Relaxed structures: FeCo2

In FeCo2, one Co atom in 16 (16-fold site) was replaced by Al, Mn or Ir. All runs used one cell of 24 atoms, in which the atoms and the lattice relaxed.

FeCo2 (R3m), spin-polarized, relaxed in r2SCAN:
{"group": "R3m", "cell": {"a": 4.617, "c": 11.343}, "sites": [["Co", "3a", 0, 0, 0.4967], ["Co", "9b", 0.0023, 0.5011, 0.6262], ["Fe", "3a", 0, 0, 0.1267], ["Fe", "3a", 0, 0, 0.748]]}

Al substituting for Co (16-fold site) in FeCo2 (R3m), 1 in 16, spin-polarized, relaxed in PBEsol:
{"group": "R3m", "cell": {"a": 9.168, "c": 11.04}, "sites": [["Al", "3a", 0, 0, 0.4994], ["Co", "9b", 0.0833, 0.1665, 0.0412], ["Co", "9b", 0.1668, 0.3336, 0.8338], ["Co", "9b", 0.1671, 0.0835, 0.7094], ["Co", "18c", 0.082, 0.4147, 0.0409], ["Fe", "3a", 0, 0, 0.2458], ["Fe", "3a", 0, 0, 0.8753], ["Fe", "9b", 0.0014, 0.5007, 0.8746], ["Fe", "9b", 0.1685, 0.3369, 0.5857]]}

Al substituting for Co (16-fold site) in FeCo2 (R3m), 1 in 16, spin-polarized, relaxed in r2SCAN:
{"group": "R3m", "cell": {"a": 9.269, "c": 11.374}, "sites": [["Al", "3a", 0, 0, 0.4985], ["Co", "9b", 0.0011, 0.5006, 0.5025], ["Co", "9b", 0.0825, 0.1651, 0.0393], ["Co", "9b", 0.167, 0.0835, 0.7058], ["Co", "18c", 0.0003, 0.2507, 0.3756], ["Fe", "3a", 0, 0, 0.2456], ["Fe", "3a", 0, 0, 0.873], ["Fe", "9b", 0.0049, 0.5024, 0.874], ["Fe", "9b", 0.1689, 0.3378, 0.5882]]}

Mn substituting for Co (16-fold site) in FeCo2 (R3m), 1 in 16, spin-polarized, relaxed in PBEsol:
{"group": "R3m", "cell": {"a": 9.151, "c": 11.041}, "sites": [["Co", "9b", 0.0005, 0.5002, 0.5011], ["Co", "9b", 0.0832, 0.1664, 0.0408], ["Co", "9b", 0.1676, 0.0838, 0.7088], ["Co", "18c", 0.0821, 0.4149, 0.0413], ["Fe", "3a", 0, 0, 0.2461], ["Fe", "3a", 0, 0, 0.8745], ["Fe", "9b", 0.0026, 0.5013, 0.8748], ["Fe", "9b", 0.168, 0.336, 0.585], ["Mn", "3a", 0, 0, 0.5002]]}

Mn substituting for Co (16-fold site) in FeCo2 (R3m), 1 in 16, spin-polarized, relaxed in r2SCAN:
{"group": "R3m", "cell": {"a": 9.278, "c": 11.355}, "sites": [["Co", "9b", 0.0007, 0.5003, 0.5022], ["Co", "9b", 0.0825, 0.165, 0.0398], ["Co", "9b", 0.1675, 0.0838, 0.7068], ["Co", "18c", 0.0001, 0.2517, 0.375], ["Fe", "3a", 0, 0, 0.2452], ["Fe", "3a", 0, 0, 0.8733], ["Fe", "9b", 0.0045, 0.5022, 0.8739], ["Fe", "9b", 0.1684, 0.3369, 0.5889], ["Mn", "3a", 0, 0, 0.4968]]}

Ir substituting for Co (16-fold site) in FeCo2 (R3m), 1 in 16, spin-polarized, relaxed in PBEsol:
{"group": "R3m", "cell": {"a": 9.15, "c": 11.079}, "sites": [["Co", "9b", 0.0831, 0.1663, 0.0413], ["Co", "9b", 0.1667, 0.3335, 0.8342], ["Co", "9b", 0.1672, 0.0836, 0.7094], ["Co", "18c", 0.0822, 0.4153, 0.0403], ["Fe", "3a", 0, 0, 0.2495], ["Fe", "3a", 0, 0, 0.8753], ["Fe", "9b", 0.0014, 0.5007, 0.8746], ["Fe", "9b", 0.1675, 0.3349, 0.5848], ["Ir", "3a", 0, 0, 0.5001]]}

Ir substituting for Co (16-fold site) in FeCo2 (R3m), 1 in 16, spin-polarized, relaxed in r2SCAN:
{"group": "R3m", "cell": {"a": 9.254, "c": 11.38}, "sites": [["Co", "9b", 0.0008, 0.5004, 0.5032], ["Co", "9b", 0.0826, 0.1653, 0.0406], ["Co", "9b", 0.1684, 0.0842, 0.7079], ["Co", "18c", 0.001, 0.2513, 0.3733], ["Fe", "3a", 0, 0, 0.2501], ["Fe", "3a", 0, 0, 0.8734], ["Fe", "9b", 0.0022, 0.5011, 0.8734], ["Fe", "9b", 0.1686, 0.3373, 0.5862], ["Ir", "3a", 0, 0, 0.5027]]}
